Relaxed structures: Mo4STe7

In Mo4STe7, every Mo atom was replaced by Ti, Sn or W. Each began in the structure of Mo4STe7, and the atoms and the lattice relaxed within its symmetry.

Ti4STe7 (Pm), held on the lattice of Mo4STe7, relaxed in rev-vdW-DF2 (VASP):
{"group": "Pm", "cell": {"a": 6.031, "b": 3.486, "c": 13.982, "beta": 90.09}, "sites": [["S", "1a", 0.327, 0, 0.142], ["Te", "1a", 0.3303, 0, 0.382], ["Te", "1a", 0.6696, 0, 0.8858], ["Te", "1a", 0.6706, 0, 0.6174], ["Te", "1b", 0.169, 0.5, 0.6175], ["Te", "1b", 0.1723, 0.5, 0.8868], ["Te", "1b", 0.8292, 0.5, 0.111], ["Te", "1b", 0.8324, 0.5, 0.3739], ["Ti", "1a", 0.3362, 0, 0.7504], ["Ti", "1a", 0.6526, 0, 0.2428], ["Ti", "1b", 0.1738, 0.5, 0.2378], ["Ti", "1b", 0.837, 0.5, 0.7526]]}
